Crystal record: In3PSb2 (Imm2)

The starting structure is that of InSb (F-43m), with 1/3 of the Sb replaced by P in one ordered arrangement.

How was it computed?
VASP relaxed the cell in PBEsol, with PBE PAW potentials (P, In_d, Sb), a 450 eV cutoff, Gaussian smearing of 0.02 eV. A copy was also relaxed with the machine-learned potential SevenNet-0.

Computing times, on virtual CPUs of a shared server
Method | k-points | One run
PBEsol (VASP) | 6×6×6 | 4.8 min on 1 CPU
SevenNet-0 | n/a | under 1 s on 1 CPU
One run is the wall time to compute the 6-atom cell from scratch, at fixed geometry with those k-points, plus any analysis of its bands, orbitals and charges, which differs between methods.

The formation energy's elemental references include orthorhombic P.

Where are the atoms?
data_In3PSb2
_symmetry_space_group_name_H-M 'Imm2'
_symmetry_Int_Tables_number 44
_cell_length_a 4.458
_cell_length_b 13.382
_cell_length_c 6.29
_cell_angle_alpha 90
_cell_angle_beta 90
_cell_angle_gamma 90
loop_
_atom_site_label
_atom_site_fract_x
_atom_site_fract_y
_atom_site_fract_z
P1 0.5 0 0.246
In1 0 0.3461 0.9849
In2 0 0 0.0292
Sb1 0 0.1655 0.7525

What does the calculation predict?
Property | PBEsol | SevenNet-0
Formation energy (eV/atom) | −0.093 | −0.122
Volume per atom (Å³) | 31.27 | 32.99
Bulk modulus (GPa) | 49 | 39
Highest TO phonon at Γ (cm⁻¹) | 300 | 276

It has no band gap in PBEsol.

What is known of its stability?
At 0 K, PBEsol finds no imaginary vibration at the zone centre.